Computed properties of Ti5C3P2 (R-3m)

The starting structure is a calculated one, made by putting other elements into a structure from the Materials Project or the Crystallography Open Database and relaxing it with the learned potential PET-OMat.

Our DFT code relaxed the cell in r2SCAN, with our DFT code's soft PAW datasets, plane waves to 500 eV, Gaussian smearing of 0.1 eV. A copy was also relaxed with the hybrid HSE06 (our DFT code), PBEsol (our DFT code) and the machine-learned potential PET-OMAD-S.

Computing times, on virtual CPUs of a shared AMD EPYC server
Method | k-points | One run
r2SCAN (our DFT code) | 12×12×12 | 2.6 min on 1 CPU
r2SCAN (VASP) | 12×12×12 | not given
PBEsol (our DFT code) | 12×12×12 | 98 s on 1 CPU
r2SCAN+SOC (our DFT code) | 12×12×12 | 2.4 min on 2 CPUs
HSE06 (our DFT code) | 11×11×11 | 57 s on 16 CPUs
PET-OMAD-S | n/a | under 1 s on 1 CPU
PBEsol+DMFT (w2dynamics) | 12×12×12 | not given
One run is the wall time to compute the 10-atom cell from scratch, at fixed geometry with those k-points, plus any analysis of its bands, orbitals and charges, which differs between methods. DMFT's k-points and times are for primitive cells, which can have fewer atoms, and one run covers its bands and all the iterations of its loop.

The formation energy's elemental references include diamond-cubic C and orthorhombic P. HSE06 tends to make a metal's bands too wide and its moments too large, so a GGA is often nearer to measurement. The density of states is a broadened average over interpolated bands, and can be 20% or more from the value at the Fermi level itself.

The crystal is trigonal, R-3m (No. 166, hexagonal axes), with a = 3.173 Å, c = 41.604 Å. Its sites are C 3b (0, 0, 1/2), 6c (0, 0, 0.3636); P 6c (0, 0, 0.0980); Ti 3a (0, 0, 0), 6c (0, 0, 0.1947), 6c (0, 0, 0.2765).

Property | r2SCAN | HSE06 | PBEsol | PET-OMAD-S
Formation energy (eV/atom) | −1.146 | −1.143 | −1.078 | −1.110
Volume per atom (Å³) | 12.09 | 11.87 | 11.75 | 11.73
Bulk modulus (GPa) | n/a | n/a | n/a | 195
Density of states at E_F (states/eV per atom) | 0.45 | 0.35 | 0.53 | n/a

It has no band gap in r2SCAN, and the states at the Fermi level are mainly Ti d. It has none in HSE06 either. Dynamical mean-field theory (PBEsol+DMFT in w2dynamics; U = 3.7 eV and J = 0.57 eV on Ti d; a static U of 2 eV on P p) describes the paramagnet at 600 K. Such results depend on U and J, and some true Mott insulators stay metals. The paramagnet is a Fermi liquid. It has a mass enhancement of 1.1 and no large unscreened d moment.

At 0 K, PET-OMAD-S finds no imaginary vibration in a supercell of 40 atoms.